Relaxed structures: AgCu2PS4

In AgCu2PS4, a fraction x of the P atoms was replaced by As. Every composition used one cell of 16 atoms with 2 of these sites, and the atoms and the lattice relaxed.

AgCu2PS4 (Pmn21), relaxed in HSE06 (VASP):
{"group": "Pmn2_1", "cell": {"a": 7.691, "b": 6.311, "c": 6.206}, "sites": [["Ag", "2a", 0, 0.8531, 0.0017], ["Cu", "4b", 0.2477, 0.6853, 0.504], ["P", "2a", 0, 0.1889, 0.496], ["S", "2a", 0, 0.2208, 0.8262], ["S", "2a", 0, 0.8738, 0.4094], ["S", "4b", 0.2173, 0.3364, 0.3751]]}

Ag2Cu4AsPS8 (Pm), relaxed in PBEsol (VASP):
{"group": "Pm", "cell": {"a": 6.169, "b": 7.573, "c": 6.318, "beta": 90.02}, "sites": [["Ag", "1a", 0.9971, 0, 0.151], ["Ag", "1b", 0.495, 0.5, 0.8564], ["As", "1a", 0.5027, 0, 0.8187], ["Cu", "2c", 0.4976, 0.252, 0.3219], ["Cu", "2c", 0.9951, 0.2553, 0.6736], ["P", "1b", 0.0065, 0.5, 0.1825], ["S", "1a", 0.1415, 0, 0.7835], ["S", "1a", 0.5973, 0, 0.1608], ["S", "1b", 0.0961, 0.5, 0.8631], ["S", "1b", 0.6692, 0.5, 0.2118], ["S", "2c", 0.1306, 0.2777, 0.3363], ["S", "2c", 0.6324, 0.2389, 0.6544]]}

Ag2Cu4AsPS8 (Pm), relaxed in r2SCAN (VASP):
{"group": "Pm", "cell": {"a": 6.219, "b": 7.676, "c": 6.344, "beta": 90.01}, "sites": [["Ag", "1a", 0.005, 0, 0.1529], ["Ag", "1b", 0.5067, 0.5, 0.853], ["As", "1a", 0.4979, 0, 0.8166], ["Cu", "2c", 0.0045, 0.2539, 0.6757], ["Cu", "2c", 0.5005, 0.2528, 0.3214], ["P", "1b", 0.9936, 0.5, 0.1843], ["S", "1a", 0.4089, 0, 0.156], ["S", "1a", 0.8533, 0, 0.7804], ["S", "1b", 0.3264, 0.5, 0.2135], ["S", "1b", 0.9085, 0.5, 0.8671], ["S", "2c", 0.3672, 0.2338, 0.656], ["S", "2c", 0.8693, 0.2821, 0.3349]]}
